Crystal record: Rb2NaZnF6 (Fm-3m)

Rb2NaZnF6 was derived from K2NaZnF6 (Fm-3m) by replacing K by Rb.

Structure relaxed by r2SCAN in our DFT code. Relaxed separately: the hybrid HSE06 (our DFT code), PBEsol (our DFT code) and the machine-learned potential SevenNet-0.

Computing times, on virtual CPUs of a shared AMD EPYC server
Method | k-points | One run
r2SCAN (our DFT code) | 7×7×7 | 26 s on 1 CPU
PBEsol (our DFT code) | 7×7×7 | 21 s on 1 CPU
rMS-RPBEl (VASP) | 7×7×7 | not given
r2SCAN+SOC (our DFT code) | 7×7×7 | 38 s on 1 CPU
HSE06 (our DFT code) | 7×7×7 | 73 s on 6 CPUs
SevenNet-0 | n/a | 1 s on 1 CPU
One run is the wall time to compute the 10-atom cell from scratch, at fixed geometry with those k-points, plus any analysis of its bands, orbitals and charges, which differs between methods.

HSE06 tends to make a metal's bands too wide and its moments too large, so a GGA is often nearer to measurement. The density of states is a broadened average over interpolated bands, and can be 20% or more from the value at the Fermi level itself. A review of the runs doubts the density of states, as the average over energy may be far from the value at the Fermi level itself, and can even change the other way.

Cubic, Fm-3m (No. 225), with a = 8.413 Å
F 24e (0, 0, 0.269)
Na 4a (0, 0, 0)
Rb 8c (1/4, 1/4, 1/4)
Zn 4b (0, 0, 1/2)

At 0 K, r2SCAN finds no imaginary vibration at the zone centre, though HSE06 finds it unstable, with imaginary vibration at the zone centre (down to 264i cm⁻¹).

Property | r2SCAN | HSE06 | PBEsol | SevenNet-0
Formation energy (eV/atom) | −2.637 | −2.386 | −2.407 | −2.407
Volume per atom (Å³) | 14.89 | 15.47 | 14.99 | 16.12
Bulk modulus (GPa) | n/a | n/a | 43 | 37
Density of states at E_F (states/eV per atom) | 0.86 | 0.81 | 0.85 | n/a
Shear modulus (GPa) | n/a | n/a | 21 | 17
Debye temperature from elasticity (K) | n/a | n/a | 305 | 281
Highest phonon at Γ (cm⁻¹) | 453 | 434 | 442 | 374

It has no band gap in r2SCAN, and the states at the Fermi level are mainly F p and Zn d. It has none in HSE06 either.